Relaxed structures: MgBeSi2P4

In MgBeSi2P4, every Si atom was replaced by Ge or Pb. Each began in the structure of MgBeSi2P4, and the atoms and the lattice relaxed within its symmetry.

MgBeSi2P4 (I-4), relaxed in MS1 (VASP):
{"group": "I-4", "cell": {"a": 5.368, "c": 10.444}, "sites": [["Be", "2d", 0, 0.5, 0.75], ["Mg", "2a", 0, 0, 0], ["P", "8g", 0.2288, 0.235, 0.6341], ["Si", "2b", 0, 0, 0.5], ["Si", "2c", 0, 0.5, 0.25]]}

MgBeGe2P4 (I-4), relaxed in LDA (VASP):
{"group": "I-4", "cell": {"a": 5.377, "c": 10.67}, "sites": [["Be", "2d", 0, 0.5, 0.75], ["Ge", "2b", 0, 0, 0.5], ["Ge", "2c", 0, 0.5, 0.25], ["Mg", "2a", 0, 0, 0], ["P", "8g", 0.2259, 0.2525, 0.6349]]}

MgBePb2P4 (I-4), relaxed in LDA (VASP):
{"group": "I-4", "cell": {"a": 5.625, "c": 11.583}, "sites": [["Be", "2d", 0, 0.5, 0.75], ["Mg", "2a", 0, 0, 0], ["P", "8g", 0.204, 0.7231, 0.8646], ["Pb", "2b", 0, 0, 0.5], ["Pb", "2c", 0, 0.5, 0.25]]}

MgBeGe2P4 (I-4), held on the lattice of MgBeSi2P4, relaxed in LDA (VASP):
{"group": "I-4", "cell": {"a": 5.315, "c": 10.356}, "sites": [["Be", "2d", 0, 0.5, 0.75], ["Ge", "2b", 0, 0, 0.5], ["Ge", "2c", 0, 0.5, 0.25], ["Mg", "2a", 0, 0, 0], ["P", "8g", 0.2251, 0.2541, 0.6353]]}

MgBeGe2P4 (I-4), held on the lattice of MgBeSi2P4, relaxed in MS1 (VASP):
{"group": "I-4", "cell": {"a": 5.368, "c": 10.444}, "sites": [["Be", "2d", 0, 0.5, 0.75], ["Ge", "2b", 0, 0, 0.5], ["Ge", "2c", 0, 0.5, 0.25], ["Mg", "2a", 0, 0, 0], ["P", "8g", 0.2264, 0.2489, 0.6344]]}
